Relaxed structures: HgO

Shear strain was applied to HgO between [100] and [001]. The strain is the decrease of the right angle between them, in hundredths of a radian. Only the atoms relaxed in the strained cells.

HgO (Pnma), relaxed in vdW-DF-cx (SIESTA) (doubtful: it relaxed to a cell whose proportions differ from the given one's by over 8%):
{"group": "Pnma", "cell": {"a": 6.702, "b": 5.157, "c": 3.495}, "sites": [["Hg", "4c", 0.1199, 0.75, 0.753], ["O", "4c", 0.1324, 0.25, 0.8654]]}

HgO (Pnma), +1.12% shear strain between [100] and [001], relaxed in HSE06+D3 (VASP) (doubtful: two programs disagree under rVV10):
{"group": "P2_1/m", "cell": {"a": 3.627, "b": 5.715, "c": 6.648, "beta": 90.64}, "sites": [["Hg", "2e", 0.2456, 0.25, 0.1158], ["Hg", "2e", 0.257, 0.25, 0.6157], ["O", "2e", 0.07, 0.75, 0.1384], ["O", "2e", 0.427, 0.75, 0.6351]]}

HgO (Pnma), +1.12% shear strain between [100] and [001], relaxed in rVV10 (our DFT code) (doubtful: two programs disagree under rVV10):
{"group": "P2_1/m", "cell": {"a": 3.614, "b": 5.583, "c": 6.767, "beta": 90.64}, "sites": [["Hg", "2e", 0.249, 0.25, 0.1151], ["Hg", "2e", 0.2537, 0.25, 0.615], ["O", "2e", 0.0833, 0.75, 0.138], ["O", "2e", 0.4136, 0.75, 0.6347]]}

HgO (Pnma), +1.12% shear strain between [100] and [001], relaxed in r2SCAN+D3(BJ) (our DFT code) (doubtful: two programs disagree under rVV10):
{"group": "P2_1/m", "cell": {"a": 3.54, "b": 5.531, "c": 6.64, "beta": 90.64}, "sites": [["Hg", "2e", 0.2496, 0.25, 0.1146], ["Hg", "2e", 0.2532, 0.25, 0.6145], ["O", "2e", 0.0805, 0.75, 0.1383], ["O", "2e", 0.4163, 0.75, 0.635]]}

HgO (Pnma), +1.12% shear strain between [100] and [001], relaxed in LDA (VASP):
{"group": "P2_1/m", "cell": {"a": 3.465, "b": 5.334, "c": 6.644, "beta": 90.64}, "sites": [["Hg", "2e", 0.2507, 0.25, 0.1163], ["Hg", "2e", 0.252, 0.25, 0.6161], ["O", "2e", 0.0959, 0.75, 0.1364], ["O", "2e", 0.4008, 0.75, 0.6331]]}

HgO (Pnma), +1.12% shear strain between [100] and [001], relaxed in vdW-DF-cx (SIESTA) (doubtful: it relaxed to a cell whose proportions differ from the given one's by over 8%):
{"group": "P2_1/m", "cell": {"a": 3.494, "b": 5.155, "c": 6.703, "beta": 90.64}, "sites": [["Hg", "2e", 0.2488, 0.25, 0.1196], ["Hg", "2e", 0.2539, 0.25, 0.6193], ["O", "2e", 0.1327, 0.75, 0.1342], ["O", "2e", 0.3634, 0.75, 0.6313]]}

HgO (Pnma), +2.25% shear strain between [100] and [001], relaxed in HSE06+D3 (VASP) (doubtful: two programs disagree under rVV10):
{"group": "P2_1/m", "cell": {"a": 3.627, "b": 5.715, "c": 6.649, "beta": 91.29}, "sites": [["Hg", "2e", 0.2469, 0.25, 0.1158], ["Hg", "2e", 0.2582, 0.25, 0.6156], ["O", "2e", 0.0685, 0.75, 0.1401], ["O", "2e", 0.4256, 0.75, 0.6334]]}

HgO (Pnma), +2.25% shear strain between [100] and [001], relaxed in rVV10 (our DFT code) (doubtful: two programs disagree under rVV10):
{"group": "P2_1/m", "cell": {"a": 3.614, "b": 5.583, "c": 6.768, "beta": 91.29}, "sites": [["Hg", "2e", 0.2503, 0.25, 0.1152], ["Hg", "2e", 0.255, 0.25, 0.615], ["O", "2e", 0.0817, 0.75, 0.1397], ["O", "2e", 0.412, 0.75, 0.633]]}

HgO (Pnma), +2.25% shear strain between [100] and [001], relaxed in r2SCAN+D3(BJ) (our DFT code) (doubtful: two programs disagree under rVV10):
{"group": "P2_1/m", "cell": {"a": 3.54, "b": 5.531, "c": 6.64, "beta": 91.29}, "sites": [["Hg", "2e", 0.2511, 0.25, 0.1147], ["Hg", "2e", 0.2546, 0.25, 0.6145], ["O", "2e", 0.0788, 0.75, 0.1399], ["O", "2e", 0.4146, 0.75, 0.6333]]}

HgO (Pnma), +2.25% shear strain between [100] and [001], relaxed in LDA (VASP):
{"group": "P2_1/m", "cell": {"a": 3.466, "b": 5.334, "c": 6.645, "beta": 91.29}, "sites": [["Hg", "2e", 0.2521, 0.25, 0.1163], ["Hg", "2e", 0.2533, 0.25, 0.616], ["O", "2e", 0.0943, 0.75, 0.1381], ["O", "2e", 0.3992, 0.75, 0.6314]]}

HgO (Pnma), +2.25% shear strain between [100] and [001], relaxed in vdW-DF-cx (SIESTA) (doubtful: it relaxed to a cell whose proportions differ from the given one's by over 8%):
{"group": "P2_1/m", "cell": {"a": 3.494, "b": 5.155, "c": 6.703, "beta": 91.29}, "sites": [["Hg", "2e", 0.2495, 0.25, 0.1198], ["Hg", "2e", 0.2549, 0.25, 0.6193], ["O", "2e", 0.1312, 0.75, 0.1356], ["O", "2e", 0.362, 0.75, 0.6297]]}

HgO (Pnma), +3.38% shear strain between [100] and [001], relaxed in HSE06+D3 (VASP) (doubtful: two programs disagree under rVV10):
{"group": "P2_1/m", "cell": {"a": 3.627, "b": 5.715, "c": 6.649, "beta": 91.94}, "sites": [["Hg", "2e", 0.2484, 0.25, 0.1157], ["Hg", "2e", 0.2595, 0.25, 0.6154], ["O", "2e", 0.0669, 0.75, 0.1419], ["O", "2e", 0.424, 0.75, 0.6318]]}

HgO (Pnma), +3.38% shear strain between [100] and [001], relaxed in rVV10 (our DFT code) (doubtful: two programs disagree under rVV10):
{"group": "P2_1/m", "cell": {"a": 3.615, "b": 5.583, "c": 6.768, "beta": 91.94}, "sites": [["Hg", "2e", 0.2518, 0.25, 0.1153], ["Hg", "2e", 0.2563, 0.25, 0.6149], ["O", "2e", 0.0801, 0.75, 0.1413], ["O", "2e", 0.4105, 0.75, 0.6313]]}

HgO (Pnma), +3.38% shear strain between [100] and [001], relaxed in r2SCAN+D3(BJ) (our DFT code) (doubtful: two programs disagree under rVV10):
{"group": "P2_1/m", "cell": {"a": 3.54, "b": 5.531, "c": 6.641, "beta": 91.94}, "sites": [["Hg", "2e", 0.2526, 0.25, 0.1147], ["Hg", "2e", 0.256, 0.25, 0.6144], ["O", "2e", 0.0772, 0.75, 0.1415], ["O", "2e", 0.413, 0.75, 0.6316]]}

HgO (Pnma), +3.38% shear strain between [100] and [001], relaxed in LDA (VASP):
{"group": "P2_1/m", "cell": {"a": 3.466, "b": 5.334, "c": 6.645, "beta": 91.94}, "sites": [["Hg", "2e", 0.2535, 0.25, 0.1163], ["Hg", "2e", 0.2546, 0.25, 0.6159], ["O", "2e", 0.0927, 0.75, 0.1398], ["O", "2e", 0.3976, 0.75, 0.6298]]}

HgO (Pnma), +3.38% shear strain between [100] and [001], relaxed in vdW-DF-cx (SIESTA) (doubtful: it relaxed to a cell whose proportions differ from the given one's by over 8%):
{"group": "P2_1/m", "cell": {"a": 3.494, "b": 5.155, "c": 6.704, "beta": 91.94}, "sites": [["Hg", "2e", 0.2502, 0.25, 0.1199], ["Hg", "2e", 0.2558, 0.25, 0.6191], ["O", "2e", 0.1296, 0.75, 0.1372], ["O", "2e", 0.3608, 0.75, 0.6284]]}
